Relaxed structures: CaSn2O5

One point defect at a time was put into CaSn2O5: O vacancy (4-fold site); O vacancy (3-fold site); Sn vacancy. The perfect cell has 48 atoms. Its lattice was held, and the atoms relaxed.

A neutral O vacancy (4-fold site) in CaSn2O5 (Cmcm), 48-atom cell, relaxed in HSE06:
{"group": "Amm2", "cell": {"a": 10.724, "b": 11.796, "c": 10.758}, "sites": [["Ca", "2a", 0, 0, 0.5256], ["Ca", "2b", 0.5, 0, 0.1392], ["Ca", "4d", 0, 0.1666, 0.0258], ["Ca", "4e", 0.5, 0.1697, 0.6415], ["O", "2a", 0, 0, 0.1378], ["O", "4c", 0.1443, 0, 0.382], ["O", "4c", 0.1947, 0, 0.6415], ["O", "4c", 0.3016, 0, 0.0253], ["O", "4c", 0.3583, 0, 0.2831], ["O", "4d", 0, 0.1672, 0.6366], ["O", "4e", 0.5, 0.1664, 0.0292], ["O", "8f", 0.142, 0.1684, 0.8807], ["O", "8f", 0.1968, 0.1665, 0.1406], ["O", "8f", 0.3053, 0.1682, 0.5279], ["O", "8f", 0.3583, 0.1648, 0.7854], ["Sn", "4c", 0.1863, 0, 0.2017], ["Sn", "4c", 0.3154, 0, 0.4644], ["Sn", "8f", 0.1864, 0.1666, 0.7014], ["Sn", "8f", 0.3128, 0.1659, 0.9648]]}

A neutral O vacancy (4-fold site) in CaSn2O5 (Cmcm), 48-atom cell, relaxed in PBEsol:
{"group": "Amm2", "cell": {"a": 10.715, "b": 11.881, "c": 10.78}, "sites": [["Ca", "2a", 0, 0, 0.527], ["Ca", "2b", 0.5, 0, 0.1384], ["Ca", "4d", 0, 0.1668, 0.027], ["Ca", "4e", 0.5, 0.1707, 0.6407], ["O", "2a", 0, 0, 0.1351], ["O", "4c", 0.1419, 0, 0.3818], ["O", "4c", 0.1942, 0, 0.6403], ["O", "4c", 0.3017, 0, 0.0265], ["O", "4c", 0.3596, 0, 0.283], ["O", "4d", 0, 0.1671, 0.6346], ["O", "4e", 0.5, 0.1663, 0.0315], ["O", "8f", 0.1403, 0.1691, 0.881], ["O", "8f", 0.1966, 0.1667, 0.1395], ["O", "8f", 0.3064, 0.1681, 0.529], ["O", "8f", 0.36, 0.164, 0.7853], ["Sn", "4c", 0.1865, 0, 0.2011], ["Sn", "4c", 0.3136, 0, 0.4646], ["Sn", "8f", 0.1867, 0.1666, 0.7013], ["Sn", "8f", 0.3124, 0.1659, 0.9652]]}

A neutral O vacancy (4-fold site) in CaSn2O5 (Cmcm), 48-atom cell, relaxed in r2SCAN:
{"group": "Amm2", "cell": {"a": 10.731, "b": 11.84, "c": 10.769}, "sites": [["Ca", "2a", 0, 0, 0.5263], ["Ca", "2b", 0.5, 0, 0.1384], ["Ca", "4d", 0, 0.1665, 0.0265], ["Ca", "4e", 0.5, 0.17, 0.6408], ["O", "2a", 0, 0, 0.1376], ["O", "4c", 0.1436, 0, 0.3822], ["O", "4c", 0.1947, 0, 0.6415], ["O", "4c", 0.3014, 0, 0.0254], ["O", "4c", 0.3589, 0, 0.283], ["O", "4d", 0, 0.1673, 0.6362], ["O", "4e", 0.5, 0.1664, 0.0294], ["O", "8f", 0.1412, 0.1685, 0.8808], ["O", "8f", 0.1971, 0.1664, 0.1406], ["O", "8f", 0.3048, 0.1684, 0.528], ["O", "8f", 0.359, 0.1647, 0.7853], ["Sn", "4c", 0.1864, 0, 0.2016], ["Sn", "4c", 0.3152, 0, 0.4648], ["Sn", "8f", 0.1865, 0.1666, 0.7011], ["Sn", "8f", 0.3125, 0.1658, 0.965]]}

A neutral O vacancy (3-fold site) in CaSn2O5 (Cmcm), 48-atom cell, relaxed in HSE06:
47
Lattice="5.8982 -5.3792 0 -5.8982 -5.3792 0 0 0 -10.7236" pbc="T T T"
O 1.966 -2.186 -10.177
O 0.095 -7.469 -10.144
Sn -1.883 -6.84 -10.06
O -2.061 -2.09 -10.144
Sn -0.083 -1.46 -10.06
Sn 1.966 -6.399 -9.738
O -0.02 -10.294 -9.565
O -1.946 -4.915 -9.565
Ca 0.035 -8.714 -8.056
O -1.968 -7.541 -8.065
Ca -2.001 -3.335 -8.056
Ca 1.966 -3.336 -8.07
O 0.002 -2.161 -8.065
O 1.966 -7.584 -7.863
O 1.966 -4.912 -6.559
O -0.023 -10.255 -6.528
O -1.943 -4.876 -6.528
Sn -1.969 -6.802 -6.054
Sn 0.003 -1.422 -6.054
Sn 1.966 -6.838 -5.97
O 1.966 -2.099 -6.009
O -0.029 -7.46 -5.881
O -1.937 -2.081 -5.881
O -1.987 -8.694 -4.814
O 1.966 -8.662 -4.771
O 0.021 -3.315 -4.814
Sn 0.002 -9.331 -4.688
Sn -1.968 -3.951 -4.688
Sn 1.966 -3.956 -4.744
O -2.019 -5.882 -4.224
O 1.966 -5.861 -4.171
O 0.053 -0.503 -4.224
O -0.008 -8.638 -2.705
Ca -1.914 -7.42 -2.722
O -1.958 -3.259 -2.705
O 1.966 -3.155 -2.749
Ca -0.052 -2.041 -2.722
Ca 1.966 -7.396 -2.568
O -1.911 -5.924 -1.159
O -0.055 -0.545 -1.159
O 1.966 -5.728 -1.05
Sn 1.966 -3.8 -0.844
Sn 0.049 -9.368 -0.681
O 1.966 -8.845 -0.734
Sn -2.015 -3.989 -0.681
O -1.933 -8.692 -0.557
O -0.033 -3.312 -0.557

A neutral O vacancy (3-fold site) in CaSn2O5 (Cmcm), 48-atom cell, relaxed in PBEsol:
47
Lattice="5.9406 -5.3901 0 -5.9406 -5.3901 0 0 0 -10.7148" pbc="T T T"
O -0.001 -7.499 -10.148
O 1.98 -2.214 -10.136
O -1.979 -2.109 -10.148
Sn -1.956 -6.839 -10.046
Sn -0.025 -1.449 -10.046
Sn 1.98 -6.577 -9.878
O -0.044 -10.296 -9.53
O -1.937 -4.906 -9.53
Ca 1.98 -3.342 -8.059
Ca 0.011 -8.708 -8.037
O -2.004 -7.569 -8.04
Ca -1.991 -3.318 -8.037
O 0.024 -2.179 -8.04
O 1.98 -7.645 -7.881
O 1.98 -4.924 -6.585
O -0.013 -10.276 -6.535
O -1.967 -4.886 -6.535
Sn 1.98 -6.858 -5.993
Sn -1.984 -6.821 -6.037
O 1.98 -2.123 -5.99
Sn 0.004 -1.43 -6.037
O -0.024 -7.488 -5.889
O -1.956 -2.098 -5.889
O -1.992 -8.702 -4.796
O 1.98 -8.677 -4.752
O 0.012 -3.312 -4.796
Sn 0.003 -9.352 -4.685
Sn -1.983 -3.962 -4.685
Sn 1.98 -3.964 -4.746
O -2.014 -5.899 -4.192
O 1.98 -5.882 -4.177
O 0.033 -0.509 -4.192
O 1.98 -3.141 -2.77
O 0.014 -8.637 -2.681
Ca -1.931 -7.448 -2.702
O -1.994 -3.247 -2.681
Ca -0.049 -2.058 -2.702
Ca 1.98 -7.436 -2.62
O -2.063 -5.911 -1.167
O 0.083 -0.521 -1.167
O 1.98 -5.776 -1.149
Sn 1.98 -3.845 -0.865
Sn 0.046 -9.354 -0.658
Sn -2.026 -3.963 -0.658
O -1.975 -8.717 -0.588
O 1.98 -8.65 -0.558
O -0.005 -3.327 -0.588

A neutral O vacancy (3-fold site) in CaSn2O5 (Cmcm), 48-atom cell, relaxed in r2SCAN:
47
Lattice="5.9199 -5.3845 0 -5.9199 -5.3845 0 0 0 -10.7307" pbc="T T T"
O 0.084 -7.474 -10.157
O 1.973 -2.179 -10.18
O -2.057 -2.089 -10.157
Sn -1.9 -6.843 -10.066
Sn -0.073 -1.458 -10.066
Sn 1.973 -6.422 -9.768
O -0.027 -10.298 -9.56
O -1.946 -4.914 -9.56
Ca 0.031 -8.711 -8.059
O -1.978 -7.551 -8.067
Ca -2.004 -3.327 -8.059
Ca 1.973 -3.337 -8.08
O 0.005 -2.167 -8.067
O 1.973 -7.592 -7.881
O 1.973 -4.916 -6.573
O -0.021 -10.266 -6.539
O -1.953 -4.881 -6.539
Sn -1.976 -6.813 -6.055
Sn 0.003 -1.428 -6.055
Sn 1.973 -6.845 -5.978
O 1.973 -2.106 -6.009
O -0.025 -7.468 -5.889
O -1.948 -2.084 -5.889
O -1.991 -8.703 -4.818
O 1.973 -8.673 -4.772
O 0.017 -3.318 -4.818
Sn 0.003 -9.341 -4.691
Sn -1.976 -3.957 -4.691
Sn 1.973 -3.957 -4.747
O -2.026 -5.892 -4.217
O 1.973 -5.868 -4.17
O 0.053 -0.508 -4.217
O 1.973 -3.162 -2.753
O -0.004 -8.645 -2.702
Ca -1.924 -7.439 -2.718
O -1.969 -3.261 -2.702
Ca -0.049 -2.054 -2.718
Ca 1.973 -7.417 -2.582
O -1.938 -5.924 -1.166
O -0.036 -0.539 -1.166
O 1.973 -5.751 -1.074
Sn 1.973 -3.817 -0.839
Sn 0.05 -9.367 -0.676
O 1.973 -8.82 -0.698
Sn -2.023 -3.983 -0.676
O -1.945 -8.702 -0.558
O -0.028 -3.318 -0.558

A neutral Sn vacancy in CaSn2O5 (Cmcm), 48-atom cell, spin-polarized, relaxed in HSE06:
47
Lattice="5.8982 -5.3792 0 -5.8982 -5.3792 0 0 0 -10.7236" pbc="T T T"
O 0.027 -7.538 -10.179
O -1.993 -2.159 -10.179
Sn -1.954 -6.924 -10.098
Sn 1.966 -6.908 -10.071
O 1.966 -2.201 -10.075
Sn -0.013 -1.545 -10.098
O 0.03 -10.384 -9.587
O -1.996 -5.005 -9.587
O 1.966 -5.01 -9.4
O 1.966 -7.876 -8.226
Ca -0.12 -8.824 -8.113
O -1.978 -7.561 -8.083
Ca -1.846 -3.445 -8.113
O 0.012 -2.182 -8.083
Ca 1.966 -3.307 -7.922
O 0.333 -10.148 -6.46
O -2.3 -4.769 -6.46
Sn 1.966 -7.081 -6.415
O 0.121 -6.626 -6.426
O 3.811 -6.626 -6.426
Sn -1.999 -6.742 -6.115
O 1.966 -1.945 -6.104
Sn 0.033 -1.363 -6.115
O 1.966 -4.763 -5.075
O -1.577 -8.443 -5.044
O -0.389 -3.064 -5.044
O 1.966 -8.388 -4.803
Sn 0.051 -9.416 -4.603
Sn -2.017 -4.037 -4.603
O -1.896 -5.924 -4.199
O -0.07 -0.545 -4.199
O 1.966 -5.187 -3.958
Ca -2.063 -7.607 -2.786
Ca 0.097 -2.228 -2.786
O 0.045 -8.698 -2.659
O -2.011 -3.318 -2.659
Ca 1.966 -7.457 -2.607
O 1.966 -3.24 -2.34
O -1.965 -6.011 -1.209
O -0.001 -0.632 -1.209
O 1.966 -5.927 -1.113
Sn 0.015 -9.465 -0.68
Sn -1.981 -4.086 -0.68
O 1.966 -8.777 -0.63
O -1.911 -8.808 -0.459
Sn 1.966 -4.004 -0.538
O -0.055 -3.429 -0.459

A neutral Sn vacancy in CaSn2O5 (Cmcm), 48-atom cell, spin-polarized, relaxed in PBEsol:
47
Lattice="5.9406 -5.3901 0 -5.9406 -5.3901 0 0 0 -10.7148" pbc="T T T"
O 0.015 -7.554 -10.176
O -1.995 -2.164 -10.176
Sn -1.972 -6.915 -10.088
Sn 1.98 -6.921 -10.055
O 1.98 -2.202 -10.073
Sn -0.009 -1.525 -10.088
O -0.008 -10.374 -9.558
O -1.972 -4.984 -9.558
O 1.98 -5.01 -9.371
O 1.98 -7.86 -8.204
Ca -0.108 -8.781 -8.082
O -2.02 -7.588 -8.084
Ca -1.872 -3.391 -8.082
O 0.04 -2.198 -8.084
Ca 1.98 -3.304 -7.911
O 0.338 -10.17 -6.475
O 0.068 -6.795 -6.48
O 3.892 -6.795 -6.48
O -2.318 -4.78 -6.475
Sn 1.98 -7.013 -6.373
Sn -2.027 -6.761 -6.096
O 1.98 -1.983 -6.072
Sn 0.047 -1.371 -6.096
O 1.98 -5.006 -5.089
O -1.641 -8.487 -5.008
O -0.339 -3.097 -5.008
O 1.98 -8.378 -4.79
Sn 0.05 -9.415 -4.614
Sn -2.03 -4.025 -4.614
O -1.895 -5.928 -4.178
O -0.085 -0.537 -4.178
O 1.98 -5.197 -3.859
Ca -2.065 -7.626 -2.786
Ca 0.085 -2.236 -2.786
O 0.044 -8.673 -2.657
O -2.025 -3.283 -2.657
Ca 1.98 -7.462 -2.612
O 1.98 -3.297 -2.403
O -2.015 -6.009 -1.226
O 0.035 -0.619 -1.226
O 1.98 -5.933 -1.119
Sn 0.01 -9.46 -0.677
Sn -1.99 -4.07 -0.677
O 1.98 -8.766 -0.622
O -1.944 -8.793 -0.511
Sn 1.98 -4.012 -0.527
O -0.036 -3.403 -0.511

A neutral Sn vacancy in CaSn2O5 (Cmcm), 48-atom cell, spin-polarized, relaxed in r2SCAN:
47
Lattice="5.9199 -5.3845 0 -5.9199 -5.3845 0 0 0 -10.7307" pbc="T T T"
O 0.015 -7.543 -10.19
O -1.989 -2.158 -10.19
Sn -1.967 -6.92 -10.1
Sn 1.973 -6.922 -10.068
O 1.973 -2.204 -10.092
Sn -0.006 -1.535 -10.1
O 0.007 -10.377 -9.58
O -1.98 -4.992 -9.58
O 1.973 -5.016 -9.386
O 1.973 -7.859 -8.219
Ca -0.115 -8.795 -8.093
O -2.014 -7.572 -8.093
Ca -1.858 -3.41 -8.093
O 0.041 -2.187 -8.093
Ca 1.973 -3.326 -7.893
O 0.355 -10.16 -6.467
O 0.083 -6.703 -6.495
O 3.863 -6.703 -6.495
O -2.328 -4.775 -6.467
Sn 1.973 -7.009 -6.402
Sn -2.012 -6.749 -6.115
O 1.973 -1.955 -6.069
Sn 0.038 -1.364 -6.115
O 1.973 -4.953 -5.101
O -1.602 -8.469 -5.048
O -0.372 -3.084 -5.048
O 1.973 -8.357 -4.811
Sn 0.058 -9.414 -4.613
Sn -2.031 -4.03 -4.613
O -1.868 -5.923 -4.196
O -0.105 -0.539 -4.196
O 1.973 -5.18 -3.887
Ca -2.06 -7.619 -2.796
Ca 0.087 -2.235 -2.796
O 0.049 -8.689 -2.662
O -2.023 -3.305 -2.662
Ca 1.973 -7.443 -2.62
O 1.973 -3.293 -2.385
O -2.003 -6.01 -1.217
O 0.03 -0.626 -1.217
O 1.973 -5.93 -1.106
Sn 0.013 -9.46 -0.676
Sn -1.986 -4.076 -0.676
O 1.973 -8.77 -0.618
O -1.932 -8.806 -0.493
Sn 1.973 -4.012 -0.523
O -0.041 -3.421 -0.493
